Relaxed structures: Ge4SPoTe2

Biaxial strain was applied to Ge4SPoTe2 in the (001) plane. Positive strain is tensile. Indices refer to the conventional cell of the ordered crystal (Fmm2). The atoms and the rest of the lattice relaxed, so that the only stress is the imposed one.

Ge4SPoTe2 (Fmm2), +0.8% biaxial strain in the (001) plane, relaxed in PBEsol (VASP):
{"group": "Fmm2", "cell": {"a": 8.317, "b": 11.73, "c": 8.477}, "sites": [["Ge", "8c", 0, 0.2368, 0.497], ["Ge", "8d", 0.2168, 0, 0.733], ["Po", "4a", 0, 0, 0.0226], ["S", "4a", 0, 0, 0.5395], ["Te", "8b", 0.25, 0.25, 0.2717]]}

Ge4SPoTe2 (Fmm2), +0.8% biaxial strain in the (001) plane, relaxed in r2SCAN (VASP):
{"group": "Fmm2", "cell": {"a": 8.239, "b": 11.963, "c": 8.926}, "sites": [["Ge", "8c", 0, 0.246, 0.4858], ["Ge", "8d", 0.2185, 0, 0.7311], ["Po", "4a", 0, 0, 0.0219], ["S", "4a", 0, 0, 0.5556], ["Te", "8b", 0.25, 0.25, 0.2771]]}

Ge4SPoTe2 (Fmm2), +1.6% biaxial strain in the (001) plane, relaxed in HSE06 (VASP):
{"group": "Fmm2", "cell": {"a": 8.315, "b": 12.012, "c": 8.795}, "sites": [["Ge", "8c", 0, 0.247, 0.5126], ["Ge", "8d", 0.2151, 0, 0.268], ["Po", "4a", 0, 0, 0.9765], ["S", "4a", 0, 0, 0.4466], ["Te", "8b", 0.25, 0.25, 0.225]]}

Ge4SPoTe2 (Fmm2), +1.6% biaxial strain in the (001) plane, relaxed in PBEsol (VASP):
{"group": "Fmm2", "cell": {"a": 8.383, "b": 11.823, "c": 8.435}, "sites": [["Ge", "8c", 0, 0.2374, 0.5032], ["Ge", "8d", 0.2152, 0, 0.2669], ["Po", "4a", 0, 0, 0.9763], ["S", "4a", 0, 0, 0.4606], ["Te", "8b", 0.25, 0.25, 0.2287]]}

Ge4SPoTe2 (Fmm2), +1.6% biaxial strain in the (001) plane, relaxed in r2SCAN (VASP):
{"group": "Fmm2", "cell": {"a": 8.304, "b": 12.058, "c": 8.876}, "sites": [["Ge", "8c", 0, 0.2478, 0.5147], ["Ge", "8d", 0.2164, 0, 0.2683], ["Po", "4a", 0, 0, 0.9771], ["S", "4a", 0, 0, 0.4443], ["Te", "8b", 0.25, 0.25, 0.2235]]}

Ge4SPoTe2 (Fmm2), +2.4% biaxial strain in the (001) plane, relaxed in HSE06 (VASP):
{"group": "Fmm2", "cell": {"a": 8.381, "b": 12.107, "c": 8.753}, "sites": [["Ge", "8c", 0, 0.2491, 0.513], ["Ge", "8d", 0.2129, 0, 0.2676], ["Po", "4a", 0, 0, 0.976], ["S", "4a", 0, 0, 0.4464], ["Te", "8b", 0.25, 0.25, 0.2254]]}

Ge4SPoTe2 (Fmm2), +2.4% biaxial strain in the (001) plane, relaxed in PBEsol (VASP):
{"group": "Fmm2", "cell": {"a": 8.449, "b": 11.916, "c": 8.394}, "sites": [["Ge", "8c", 0, 0.2381, 0.4965], ["Ge", "8d", 0.2136, 0, 0.7332], ["Po", "4a", 0, 0, 0.0249], ["S", "4a", 0, 0, 0.5392], ["Te", "8b", 0.25, 0.25, 0.271]]}

Ge4SPoTe2 (Fmm2), +2.4% biaxial strain in the (001) plane, relaxed in r2SCAN (VASP):
{"group": "Fmm2", "cell": {"a": 8.37, "b": 12.153, "c": 8.83}, "sites": [["Ge", "8c", 0, 0.2498, 0.4847], ["Ge", "8d", 0.2144, 0, 0.7323], ["Po", "4a", 0, 0, 0.0238], ["S", "4a", 0, 0, 0.5559], ["Te", "8b", 0.25, 0.25, 0.276]]}

Ge4SPoTe2 (Fmm2), +2.4% biaxial strain in the (001) plane, other dimensions held, relaxed in HSE06 (VASP):
{"group": "Fmm2", "cell": {"a": 8.381, "b": 12.107, "c": 8.893}, "sites": [["Ge", "8c", 0, 0.2499, 0.5161], ["Ge", "8d", 0.2136, 0, 0.2674], ["Po", "4a", 0, 0, 0.9761], ["S", "4a", 0, 0, 0.4419], ["Te", "8b", 0.25, 0.25, 0.2247]]}

Ge4SPoTe2 (Fmm2), +2.4% biaxial strain in the (001) plane, other dimensions held, relaxed in PBEsol (VASP):
{"group": "Fmm2", "cell": {"a": 8.449, "b": 11.916, "c": 8.522}, "sites": [["Ge", "8c", 0, 0.2393, 0.4947], ["Ge", "8d", 0.2143, 0, 0.7325], ["Po", "4a", 0, 0, 0.0239], ["S", "4a", 0, 0, 0.5427], ["Te", "8b", 0.25, 0.25, 0.2722]]}

Ge4SPoTe2 (Fmm2), +2.4% biaxial strain in the (001) plane, other dimensions held, relaxed in r2SCAN (VASP):
{"group": "Fmm2", "cell": {"a": 8.37, "b": 12.153, "c": 8.981}, "sites": [["Ge", "8c", 0, 0.2494, 0.9824], ["Ge", "8d", 0.215, 0, 0.7319], ["Po", "4a", 0, 0, 0.0231], ["S", "4a", 0, 0, 0.5598], ["Te", "8b", 0.25, 0.25, 0.2771]]}
